Relaxed structures: LaPtAuAl5

In LaPtAuAl5, one La atom in 4 was replaced by Sr or Lu. All runs used one cell of 32 atoms, in which the atoms and the lattice relaxed.

LaPtAuAl5 (Imm2), relaxed in PBEsol (VASP):
{"group": "Imm2", "cell": {"a": 4.135, "b": 7.294, "c": 9.919}, "sites": [["Al", "2b", 0, 0.5, 0.9972], ["Al", "4d", 0, 0.1836, 0.3477], ["Al", "4d", 0, 0.1937, 0.6433], ["Au", "2b", 0, 0.5, 0.2447], ["La", "2a", 0, 0, 0.9997], ["Pt", "2b", 0, 0.5, 0.7558]]}

Sr substituting for La in LaPtAuAl5 (Imm2), 1 in 4, relaxed in r2SCAN (VASP):
{"group": "Fmm2", "cell": {"a": 8.31, "b": 14.656, "c": 19.939}, "sites": [["Al", "8c", 0, 0.091, 0.1732], ["Al", "8c", 0, 0.0919, 0.6737], ["Al", "8c", 0, 0.0959, 0.8222], ["Al", "8c", 0, 0.097, 0.3219], ["Al", "8c", 0, 0.2463, 0.4984], ["Al", "8d", 0.2496, 0, 0.2487], ["Al", "16e", 0.2498, 0.1537, 0.5728], ["Al", "16e", 0.2498, 0.1588, 0.4229], ["Au", "8c", 0, 0.2493, 0.1219], ["Au", "8d", 0.2488, 0, 0.3718], ["La", "4a", 0, 0, 0.5], ["La", "8b", 0.25, 0.25, 0.2498], ["Pt", "8c", 0, 0.2494, 0.8781], ["Pt", "8d", 0.2484, 0, 0.6288], ["Sr", "4a", 0, 0, 0.9991]]}

Sr substituting for La in LaPtAuAl5 (Imm2), 1 in 4, relaxed in PBEsol (VASP):
{"group": "Fmm2", "cell": {"a": 8.254, "b": 14.655, "c": 19.864}, "sites": [["Al", "8c", 0, 0.0915, 0.8263], ["Al", "8c", 0, 0.0925, 0.3261], ["Al", "8c", 0, 0.0966, 0.1784], ["Al", "8c", 0, 0.0976, 0.6785], ["Al", "8c", 0, 0.2461, 0.5015], ["Al", "8d", 0.2497, 0, 0.7512], ["Al", "16e", 0.2498, 0.1532, 0.4275], ["Al", "16e", 0.2498, 0.1584, 0.577], ["Au", "8c", 0, 0.2492, 0.8776], ["Au", "8d", 0.2488, 0, 0.6277], ["La", "4a", 0, 0, 0.4999], ["La", "8b", 0.25, 0.25, 0.2503], ["Pt", "8c", 0, 0.2493, 0.1223], ["Pt", "8d", 0.2484, 0, 0.3715], ["Sr", "4a", 0, 0, 0.0008]]}

Lu substituting for La in LaPtAuAl5 (Imm2), 1 in 4, relaxed in r2SCAN (VASP):
{"group": "Fmm2", "cell": {"a": 8.22, "b": 14.712, "c": 19.724}, "sites": [["Al", "8c", 0, 0.0901, 0.6725], ["Al", "8c", 0, 0.0917, 0.1733], ["Al", "8c", 0, 0.0939, 0.3229], ["Al", "8c", 0, 0.0973, 0.8221], ["Al", "8c", 0, 0.2488, 0.4983], ["Al", "8d", 0.2494, 0, 0.7486], ["Al", "16e", 0.2456, 0.1535, 0.0708], ["Al", "16e", 0.2456, 0.1587, 0.9244], ["Au", "8c", 0, 0.2484, 0.6232], ["Au", "8d", 0.2418, 0, 0.875], ["La", "4a", 0, 0, 0.4994], ["La", "8b", 0.25, 0.25, 0.2499], ["Lu", "4a", 0, 0, 0.003], ["Pt", "8c", 0, 0.2474, 0.3766], ["Pt", "8d", 0.2453, 0, 0.1255]]}

Lu substituting for La in LaPtAuAl5 (Imm2), 1 in 4, relaxed in PBEsol (VASP):
{"group": "Fmm2", "cell": {"a": 8.157, "b": 14.743, "c": 19.643}, "sites": [["Al", "8c", 0, 0.0906, 0.6723], ["Al", "8c", 0, 0.0923, 0.1739], ["Al", "8c", 0, 0.0943, 0.3229], ["Al", "8c", 0, 0.0981, 0.8214], ["Al", "8c", 0, 0.2473, 0.4984], ["Al", "8d", 0.2493, 0, 0.7487], ["Al", "16e", 0.2455, 0.1583, 0.9244], ["Al", "16e", 0.2455, 0.1529, 0.0705], ["Au", "8c", 0, 0.2488, 0.6238], ["Au", "8d", 0.2411, 0, 0.8757], ["La", "4a", 0, 0, 0.4994], ["La", "8b", 0.25, 0.25, 0.25], ["Lu", "4a", 0, 0, 0.0029], ["Pt", "8c", 0, 0.2475, 0.376], ["Pt", "8d", 0.2451, 0, 0.1251]]}
